Relaxed structures: CsCNS

Biaxial strain was applied to CsCNS in the (001) plane. Positive strain is tensile. The atoms and the rest of the lattice relaxed, so that the only stress is the imposed one.

CsCNS (Pnma), relaxed in PBEsol (Quantum ESPRESSO):
{"group": "Pnma", "cell": {"a": 7.931, "b": 6.231, "c": 8.249}, "sites": [["C", "4c", 0.1737, 0.25, 0.5609], ["Cs", "4c", 0.1777, 0.25, 0.1066], ["N", "4c", 0.2101, 0.75, 0.9692], ["S", "4c", 0.0182, 0.25, 0.6902]]}

CsCNS (Pnma), -1% biaxial strain in the (001) plane, relaxed in PBEsol (Quantum ESPRESSO):
{"group": "Pnma", "cell": {"a": 7.852, "b": 6.169, "c": 8.311}, "sites": [["C", "4c", 0.1718, 0.25, 0.5609], ["Cs", "4c", 0.1783, 0.25, 0.1077], ["N", "4c", 0.2123, 0.75, 0.9683], ["S", "4c", 0.017, 0.25, 0.6915]]}

CsCNS (Pnma), -0.5% biaxial strain in the (001) plane, relaxed in PBEsol (Quantum ESPRESSO):
{"group": "Pnma", "cell": {"a": 7.892, "b": 6.2, "c": 8.28}, "sites": [["C", "4c", 0.1729, 0.25, 0.5609], ["Cs", "4c", 0.1781, 0.25, 0.1072], ["N", "4c", 0.211, 0.75, 0.9688], ["S", "4c", 0.0176, 0.25, 0.6907]]}

CsCNS (Pnma), +0.5% biaxial strain in the (001) plane, relaxed in PBEsol (Quantum ESPRESSO):
{"group": "Pnma", "cell": {"a": 7.971, "b": 6.263, "c": 8.225}, "sites": [["C", "4c", 0.1751, 0.25, 0.5607], ["Cs", "4c", 0.1778, 0.25, 0.106], ["N", "4c", 0.2088, 0.75, 0.9694], ["S", "4c", 0.0194, 0.25, 0.6893]]}

CsCNS (Pnma), +1% biaxial strain in the (001) plane, relaxed in PBEsol (Quantum ESPRESSO):
{"group": "Pnma", "cell": {"a": 8.011, "b": 6.294, "c": 8.196}, "sites": [["C", "4c", 0.1761, 0.25, 0.5606], ["Cs", "4c", 0.1776, 0.25, 0.1053], ["N", "4c", 0.2077, 0.75, 0.9697], ["S", "4c", 0.0202, 0.25, 0.6886]]}

CsCNS (Pnma), +1% biaxial strain in the (001) plane, other dimensions held, relaxed in PBEsol (Quantum ESPRESSO):
{"group": "Pnma", "cell": {"a": 8.011, "b": 6.294, "c": 8.248}, "sites": [["C", "4c", 0.1761, 0.25, 0.5603], ["Cs", "4c", 0.1777, 0.25, 0.1055], ["N", "4c", 0.2082, 0.75, 0.9693], ["S", "4c", 0.0208, 0.25, 0.6883]]}
